Crystal record: YCuF6 (R-3m)

This crystal was built from AcCuF6 (R-3m) by replacing Ac by La, then replacing La by Y.

Structure relaxed by PBEsol in the program VASP. Also run on that structure: the hybrid HSE06 (VASP) and LDA+U (GPAW; U = 5.0 eV on Cu 3d).

Computing times, on virtual CPUs of a shared Intel Xeon server
Method | k-points | One run
PBEsol (VASP) | 5×5×5 | not given
LDA+U (GPAW) | 5×5×5 | 84 s on 2 CPUs
r2SCAN (VASP) | 5×5×5 | not given
MS-PBEl (VASP) | 5×5×5 | not given
r2SCAN0 (VASP) | 3×3×3 | not given
HSE06 (VASP) | 3×3×3 | not given
HSE06+BSE (VASP) | 6×6×6 | not given
PBEsol+DMFT (w2dynamics) | 10×10×10 | not given
One run is the wall time to compute the 8-atom cell from scratch, at fixed geometry with those k-points, plus any analysis of its bands, orbitals and charges, which differs between methods. The time of a method with +BSE in its name includes its semilocal bands and screening, but not the run whose gap it borrows. DMFT's k-points and times are for primitive cells, which can have fewer atoms, and one run covers its bands and all the iterations of its loop.

A machine-learned potential finds that this structure, once disturbed, distorts and gains at least 136 meV per atom. The spins were started parallel, and another order may lie lower.

data_YCuF6
_symmetry_space_group_name_H-M 'R-3m'
_symmetry_Int_Tables_number 166
_cell_length_a 6.75
_cell_length_b 6.75
_cell_length_c 6.622
_cell_angle_alpha 90
_cell_angle_beta 90
_cell_angle_gamma 120
loop_
_atom_site_label
_atom_site_fract_x
_atom_site_fract_y
_atom_site_fract_z
F1 0.1225 0.245 0.1829
Cu1 0 0 0
Y1 0 0 0.5

Cu has 6 F at 1.88 Å.

At 0 K, PBEsol in the program GPAW finds it unstable, with imaginary vibration at the zone centre (down to 67i cm⁻¹).

Band gap (eV): PBEsol gives 0.27, HSE06 gives 3.09, LDA+U gives 0.88
Formation energy (eV/atom): PBEsol gives −2.580
Spin moment per atom (μB): PBEsol gives 0.25, HSE06 gives 0.25, LDA+U gives 0.25
Volume per atom (Å³): PBEsol gives 10.89

The PBEsol gap is so narrow that the bands may be crossed or inverted. In GPAW, PBEsol converged to another spin state. r2SCAN0 typically makes a semiconductor's gap 0.7 eV too wide. The hybrid r2SCAN0 in the program VASP disagrees on the band gap, giving 4.38 eV. MS-PBEl in the program VASP disagrees on the spin moment per atom, giving 0.00 μB. Dynamical mean-field theory (PBEsol+DMFT in w2dynamics; U = 9.4 eV and J = 0.98 eV on Cu d; a static U of 12 eV on F p) describes the paramagnet at 600 K. Such results depend on U and J, and a gap is typically 0.6 eV off. The paramagnet is an insulator, whose states are 38% Cu d just below the gap and 89% just above. It has a gap of about 4.6 eV and unscreened d moments of up to 1.8 μB. Excitons were added by the Bethe-Salpeter equation (HSE06+BSE, in VASP), on r2SCAN bands moved rigidly to the gap of HSE06. In tests, such excitons' binding energies lay 10 to 90% above those of published calculations. The ions are held still. In a polar crystal their screening weakens the real binding, at times severalfold if it is well under 1 eV. In a magnet the binding energy is rough, and excitons that flip a spin are left out. HSE06's gap is often 1 to 3 eV too narrow in a wide-gap crystal, and about 1 eV in a thin film, which puts the excitons too low by as much, and an index up to 15% too high. In HSE06+BSE, the lowest direct exciton's binding energy is 2.54 eV and the lowest bright exciton's energy is 2.56 eV. The binding energy counts from the smallest direct gap, and that exciton is dark or weak.